Relaxed structures: RbKZnGe

In RbKZnGe, a fraction x of the Ge atoms was replaced by Si. Every composition used one cell of 8 atoms with 2 of these sites, and the atoms and the lattice relaxed.

RbKZnGe (Amm2), relaxed in AM05 (Quantum ESPRESSO):
{"group": "Amm2", "cell": {"a": 6.206, "b": 10.691, "c": 7.85}, "sites": [["Ge", "2a", 0, 0, 0.4087], ["Ge", "2b", 0.5, 0, 0.8764], ["K", "4e", 0.5, 0.1684, 0.2953], ["Rb", "4d", 0, 0.1691, 0.0005], ["Zn", "4c", 0.2491, 0, 0.6429]]}

RbKZnGe (Amm2), relaxed in vdW-DF2 (VASP):
{"group": "Amm2", "cell": {"a": 6.609, "b": 10.903, "c": 7.994}, "sites": [["Ge", "2a", 0, 0, 0.4059], ["Ge", "2b", 0.5, 0, 0.8828], ["K", "4e", 0.5, 0.1707, 0.2945], ["Rb", "4d", 0, 0.1702, 0.9991], ["Zn", "4c", 0.2507, 0, 0.6434]]}

RbKZnGe (Amm2), relaxed in r2SCAN (GPAW):
{"group": "Amm2", "cell": {"a": 6.223, "b": 10.699, "c": 7.854}, "sites": [["Ge", "2a", 0, 0, 0.4105], ["Ge", "2b", 0.5, 0, 0.8751], ["K", "4e", 0.5, 0.1673, 0.2936], ["Rb", "4d", 0, 0.168, 0.002], ["Zn", "4c", 0.2493, 0, 0.643]]}

RbKZnGe (Amm2), relaxed in r2SCAN0 (VASP):
{"group": "Amm2", "cell": {"a": 6.238, "b": 10.724, "c": 7.874}, "sites": [["Ge", "2a", 0, 0, 0.4113], ["Ge", "2b", 0.5, 0, 0.8744], ["K", "4e", 0.5, 0.1669, 0.2915], ["Rb", "4d", 0, 0.1676, 0.0031], ["Zn", "4c", 0.2481, 0, 0.6438]]}

RbKZnGe (Amm2), relaxed in HSE06 (VASP):
{"group": "Amm2", "cell": {"a": 6.308, "b": 10.814, "c": 7.958}, "sites": [["Ge", "2a", 0, 0, 0.4105], ["Ge", "2b", 0.5, 0, 0.8754], ["K", "4e", 0.5, 0.1682, 0.2924], ["Rb", "4d", 0, 0.1686, 0.0028], ["Zn", "4c", 0.2492, 0, 0.6432]]}

Rb2K2Zn2SiGe (Amm2), relaxed in AM05 (Quantum ESPRESSO):
{"group": "Amm2", "cell": {"a": 6.185, "b": 10.666, "c": 7.825}, "sites": [["Ge", "2b", 0.5, 0, 0.874], ["K", "4e", 0.5, 0.1676, 0.296], ["Rb", "4d", 0, 0.1693, 0.0014], ["Si", "2a", 0, 0, 0.4122], ["Zn", "4c", 0.2471, 0, 0.6409]]}

Rb2K2Zn2SiGe (Amm2), relaxed in vdW-DF2 (VASP):
{"group": "Amm2", "cell": {"a": 6.571, "b": 10.859, "c": 7.928}, "sites": [["Ge", "2b", 0.5, 0, 0.8788], ["K", "4e", 0.5, 0.1697, 0.2952], ["Rb", "4d", 0, 0.1701, 0.0011], ["Si", "2a", 0, 0, 0.4111], ["Zn", "4c", 0.2473, 0, 0.6401]]}

Rb2K2Zn2SiGe (Amm2), relaxed in r2SCAN (GPAW):
{"group": "Amm2", "cell": {"a": 6.206, "b": 10.681, "c": 7.828}, "sites": [["Ge", "2b", 0.5, 0, 0.8729], ["K", "4e", 0.5, 0.1668, 0.2941], ["Rb", "4d", 0, 0.168, 0.0025], ["Si", "2a", 0, 0, 0.4144], ["Zn", "4c", 0.2474, 0, 0.6411]]}

Rb2K2Zn2SiGe (Amm2), relaxed in r2SCAN0 (VASP):
{"group": "Amm2", "cell": {"a": 6.228, "b": 10.725, "c": 7.853}, "sites": [["Ge", "2b", 0.5, 0, 0.8725], ["K", "4e", 0.5, 0.1663, 0.2922], ["Rb", "4d", 0, 0.1677, 0.0032], ["Si", "2a", 0, 0, 0.4151], ["Zn", "4c", 0.246, 0, 0.6421]]}

Rb2K2Zn2SiGe (Amm2), relaxed in HSE06 (VASP):
{"group": "Amm2", "cell": {"a": 6.281, "b": 10.781, "c": 7.923}, "sites": [["Ge", "2b", 0.5, 0, 0.873], ["K", "4e", 0.5, 0.1674, 0.2931], ["Rb", "4d", 0, 0.1689, 0.0039], ["Si", "2a", 0, 0, 0.4139], ["Zn", "4c", 0.247, 0, 0.6409]]}

RbKZnSi (Amm2), relaxed in HSE06 (VASP):
{"group": "Amm2", "cell": {"a": 6.256, "b": 10.747, "c": 7.889}, "sites": [["K", "4e", 0.5, 0.1677, 0.2917], ["Rb", "4d", 0, 0.1682, 0.0034], ["Si", "2a", 0, 0, 0.4162], ["Si", "2b", 0.5, 0, 0.8697], ["Zn", "4c", 0.2493, 0, 0.6432]]}
